Relaxed structures: TiWMoAl9

One point defect at a time was put into TiWMoAl9: Al vacancy (next to 8 Al, 2 Mo and 2 W); Al vacancy (next to 8 Al, 1 Mo, 1 Ti and 2 W); Al vacancy (next to 8 Al, 2 Mo and 2 Ti). The perfect cell has 36 atoms. Its lattice was held, and the atoms relaxed.

TiWMoAl9 (Fmm2), relaxed in r2SCAN:
{"group": "Fmm2", "cell": {"a": 5.36, "b": 8.355, "c": 16.11}, "sites": [["Al", "4a", 0, 0, 0.168], ["Al", "4a", 0, 0, 0.4983], ["Al", "4a", 0, 0, 0.8336], ["Al", "8b", 0.25, 0.25, 0.0833], ["Al", "8b", 0.25, 0.25, 0.2502], ["Al", "8b", 0.25, 0.25, 0.4164], ["Mo", "4a", 0, 0, 0.0034], ["Ti", "4a", 0, 0, 0.3334], ["W", "4a", 0, 0, 0.6635]]}

TiWMoAl9 (Fmm2), relaxed in PBEsol:
{"group": "Fmm2", "cell": {"a": 5.352, "b": 8.353, "c": 16.079}, "sites": [["Al", "4a", 0, 0, 0.1678], ["Al", "4a", 0, 0, 0.4985], ["Al", "4a", 0, 0, 0.8337], ["Al", "8b", 0.25, 0.25, 0.0833], ["Al", "8b", 0.25, 0.25, 0.2503], ["Al", "8b", 0.25, 0.25, 0.4164], ["Mo", "4a", 0, 0, 0.0028], ["Ti", "4a", 0, 0, 0.3333], ["W", "4a", 0, 0, 0.6641]]}

A neutral Al vacancy (next to 8 Al, 2 Mo and 2 W) in TiWMoAl9 (Fmm2), 36-atom cell, relaxed in r2SCAN:
35
Lattice="0 -8.3553 0 8.0397 -4.1777 0 0 4.1777 8.0551" pbc="T T T"
Mo 7.987 -12.472 0
Mo 2.732 -4.238 0
Al 5.36 -4.178 0.02
Al 1.34 -2.089 1.181
Al 6.703 -10.431 1.34
Al 4.017 -6.28 1.34
Al 6.708 -6.268 1.329
Al 4.012 -2.087 1.329
Al 1.34 -6.267 1.384
Al 5.36 -8.355 2.679
Ti 0.004 -4.178 2.682
Al 2.682 -4.178 2.678
Ti 5.36 -4.178 2.683
Al 8.037 -4.178 2.678
Ti 2.676 0 2.682
Al 4.01 -6.267 4.041
Al 6.702 -6.28 4.03
Al 1.34 -2.089 3.99
Al 4.018 -2.075 4.03
Al 6.71 -2.088 4.041
Al 1.34 -6.267 4.205
Al 0.048 -4.195 5.401
Al 5.36 -4.178 5.356
W 7.991 -4.239 5.37
W 2.729 -4.116 5.37
Al 2.632 0.017 5.401
W 5.36 0 5.411
Al 3.832 -6.265 6.712
Al 6.649 -6.266 6.712
Al 1.34 -2.089 6.713
Al 4.071 -2.089 6.712
Al 6.888 -2.091 6.712
Al 2.63 -4.196 8.028
Mo 5.36 -4.178 8.014
Al 0.049 0.019 8.028

A neutral Al vacancy (next to 8 Al, 2 Mo and 2 W) in TiWMoAl9 (Fmm2), 36-atom cell, relaxed in PBEsol:
35
Lattice="0 -8.3529 0 8.0287 -4.1764 0 0 4.1764 8.0394" pbc="T T T"
Mo 7.975 -12.466 0.003
Mo 2.73 -4.239 0.003
Al 5.352 -4.176 0.021
Al 1.338 -2.088 1.163
Al 6.695 -10.425 1.336
Al 4.01 -6.281 1.336
Al 6.697 -6.267 1.327
Al 4.008 -2.086 1.327
Al 1.338 -6.265 1.385
Al 5.352 -8.353 2.672
Ti 0.004 -4.177 2.677
Al 2.679 -4.176 2.671
Ti 5.352 -4.176 2.678
Al 8.026 -4.177 2.671
Ti 2.672 0 2.677
Al 4.006 -6.266 4.031
Al 6.694 -6.281 4.022
Al 1.338 -2.088 3.977
Al 4.011 -2.072 4.022
Al 6.699 -2.087 4.031
Al 1.338 -6.265 4.21
Al 5.352 -4.176 5.347
Al 0.049 -4.195 5.394
W 7.979 -4.24 5.356
W 2.726 -4.113 5.356
Al 2.627 0.018 5.394
W 5.352 0 5.399
Al 3.812 -6.263 6.7
Al 6.635 -6.264 6.7
Al 1.338 -2.088 6.7
Al 4.07 -2.089 6.7
Al 6.893 -2.09 6.7
Al 2.624 -4.196 8.01
Mo 5.352 -4.176 8
Al 0.052 0.02 8.01

A neutral Al vacancy (next to 8 Al, 1 Mo, 1 Ti and 2 W) in TiWMoAl9 (Fmm2), 36-atom cell, relaxed in r2SCAN:
{"group": "Fmm2", "cell": {"a": 8.355, "b": 16.079, "c": 16.11}, "sites": [["Al", "4a", 0, 0, 0.1668], ["Al", "4a", 0, 0, 0.5006], ["Al", "8b", 0.25, 0.25, 0.0836], ["Al", "8b", 0.25, 0.25, 0.25], ["Al", "8b", 0.25, 0.25, 0.4168], ["Al", "8c", 0, 0.1655, 0.0004], ["Al", "8c", 0, 0.1655, 0.668], ["Al", "8c", 0, 0.1658, 0.3324], ["Al", "16e", 0.2414, 0.082, 0.9149], ["Al", "16e", 0.2434, 0.0826, 0.7509], ["Al", "16e", 0.2496, 0.0834, 0.5833], ["Mo", "4a", 0, 0, 0.0004], ["Mo", "8c", 0, 0.167, 0.4977], ["Ti", "4a", 0, 0, 0.6654], ["Ti", "8c", 0, 0.1671, 0.1663], ["W", "4a", 0, 0, 0.3358], ["W", "8c", 0, 0.1703, 0.836]]}

A neutral Al vacancy (next to 8 Al, 1 Mo, 1 Ti and 2 W) in TiWMoAl9 (Fmm2), 36-atom cell, relaxed in PBEsol:
{"group": "Fmm2", "cell": {"a": 8.353, "b": 16.057, "c": 16.079}, "sites": [["Al", "4a", 0, 0, 0.1668], ["Al", "4a", 0, 0, 0.5005], ["Al", "8b", 0.25, 0.25, 0.0836], ["Al", "8b", 0.25, 0.25, 0.25], ["Al", "8b", 0.25, 0.25, 0.4169], ["Al", "8c", 0, 0.1656, 0.0005], ["Al", "8c", 0, 0.1656, 0.6677], ["Al", "8c", 0, 0.1657, 0.3324], ["Al", "16e", 0.2409, 0.0819, 0.9148], ["Al", "16e", 0.2427, 0.0824, 0.7511], ["Al", "16e", 0.2496, 0.0834, 0.5833], ["Mo", "4a", 0, 0, 0.0005], ["Mo", "8c", 0, 0.167, 0.4979], ["Ti", "4a", 0, 0, 0.6654], ["Ti", "8c", 0, 0.1671, 0.1664], ["W", "4a", 0, 0, 0.3356], ["W", "8c", 0, 0.1702, 0.8359]]}

A neutral Al vacancy (next to 8 Al, 2 Mo and 2 Ti) in TiWMoAl9 (Fmm2), 36-atom cell, relaxed in r2SCAN:
35
Lattice="0 -8.3553 0 8.0397 -4.1777 0 0 4.1777 8.0551" pbc="T T T"
Al 5.36 -4.178 0.022
Al 2.636 -8.345 0.06
Al 0.044 -4.188 0.06
Al 6.851 -10.453 1.333
Al 3.868 -6.258 1.333
Al 6.662 -6.275 1.342
Al 1.34 -2.089 1.338
Al 4.057 -2.08 1.342
Al 2.649 -4.213 2.639
Al 0.031 0.036 2.639
Al 5.36 -8.355 2.669
Ti 8.02 -8.325 2.712
Ti 5.36 -4.178 2.679
Ti 2.7 -0.031 2.712
Al 1.34 -6.267 3.927
Al 4.009 -6.265 4.013
Al 6.703 -6.253 4.022
Al 4.017 -2.103 4.022
Al 6.711 -2.091 4.013
Al 1.34 -2.089 4.078
Al 0.005 -4.171 5.35
Al 5.36 -4.178 5.344
Al 2.675 -0.007 5.35
W 2.685 -4.175 5.424
W 8.035 -4.18 5.424
W 5.36 0 5.413
Al 4.017 -6.256 6.711
Al 6.712 -6.268 6.718
Al 4.007 -2.088 6.718
Al 6.703 -2.099 6.711
Al 1.34 2.089 6.677
Al 1.34 -2.089 6.917
Mo 5.36 -4.178 7.991
Mo 7.999 -0.057 7.971
Mo 2.721 0.057 7.971

A neutral Al vacancy (next to 8 Al, 2 Mo and 2 Ti) in TiWMoAl9 (Fmm2), 36-atom cell, relaxed in PBEsol:
35
Lattice="0 -8.3529 0 8.0287 -4.1764 0 0 4.1764 8.0394" pbc="T T T"
Al 5.352 -4.176 0.023
Al 2.63 -8.342 0.063
Al 0.046 -4.188 0.063
Al 6.857 -10.45 1.331
Al 3.848 -6.256 1.331
Al 6.649 -6.272 1.338
Al 1.338 -2.088 1.335
Al 4.056 -2.08 1.338
Al 2.641 -4.213 2.63
Al 0.035 0.036 2.63
Al 5.352 -8.353 2.662
Ti 8.007 -8.32 2.709
Ti 5.352 -4.176 2.674
Ti 2.698 -0.033 2.709
Al 1.338 -6.265 3.902
Al 4.004 -6.263 4.006
Al 6.694 -6.249 4.013
Al 4.011 -2.103 4.013
Al 6.701 -2.09 4.006
Al 1.338 -2.088 4.075
Al 0.006 -4.169 5.341
Al 5.352 -4.176 5.335
Al 2.671 -0.007 5.341
W 2.681 -4.174 5.411
W 8.024 -4.179 5.411
W 5.352 0 5.4
Al 4.011 -6.253 6.698
Al 6.702 -6.265 6.704
Al 4.003 -2.088 6.704
Al 6.694 -2.1 6.698
Al 1.338 2.088 6.66
Al 1.338 -2.088 6.919
Mo 5.352 -4.176 7.979
Mo 7.986 -0.058 7.957
Mo 2.719 0.058 7.957
